Relaxed structures: Ag

Films of Ag with (11-20) faces were cut to different thicknesses. Each has the bulk's composition, and bare surfaces. The in-plane lattice was held at the bulk's, and all atoms relaxed.

The (11-20) surface of Ag (P63/mmc), 4.3 Å film, relaxed in PBEsol (VASP):
6
Lattice="4.7361 0 0 0 4.9354 0 0 0 15.8704" pbc="T T F"
Ag 3.552 0.795 6.561
Ag 1.184 4.141 6.561
Ag 1.184 1.664 7.935
Ag 3.552 3.272 7.935
Ag 3.552 0.795 9.309
Ag 1.184 4.141 9.309

The (11-20) surface of Ag (P63/mmc), 5.7 Å film, relaxed in PBEsol (VASP):
8
Lattice="4.7361 0 0 0 4.9354 0 0 0 17.3056" pbc="T T F"
Ag 3.552 0.79 6.611
Ag 1.184 4.145 6.611
Ag 1.184 1.658 7.873
Ag 3.552 3.277 7.873
Ag 3.552 0.809 9.432
Ag 1.184 4.126 9.432
Ag 1.184 1.677 10.695
Ag 3.552 3.258 10.695

The (11-20) surface of Ag (P63/mmc), 7.2 Å film, relaxed in PBEsol (VASP):
10
Lattice="4.7361 0 0 0 4.9354 0 0 0 18.7408" pbc="T T F"
Ag 3.552 0.788 6.6
Ag 1.184 4.148 6.6
Ag 1.184 1.657 7.901
Ag 3.552 3.278 7.901
Ag 3.552 0.845 9.37
Ag 1.184 4.091 9.37
Ag 1.184 1.657 10.84
Ag 3.552 3.278 10.84
Ag 3.552 0.788 12.14
Ag 1.184 4.148 12.14

The (11-20) surface of Ag (P63/mmc), 8.6 Å film, relaxed in PBEsol (VASP):
12
Lattice="4.7361 0 0 0 4.9354 0 0 0 20.1761" pbc="T T F"
Ag 3.552 0.787 6.611
Ag 1.184 4.148 6.611
Ag 1.184 1.666 7.894
Ag 3.552 3.269 7.894
Ag 3.552 0.838 9.393
Ag 1.184 4.098 9.393
Ag 1.184 1.63 10.783
Ag 3.552 3.306 10.783
Ag 3.552 0.802 12.282
Ag 1.184 4.134 12.282
Ag 1.184 1.68 13.565
Ag 3.552 3.255 13.565
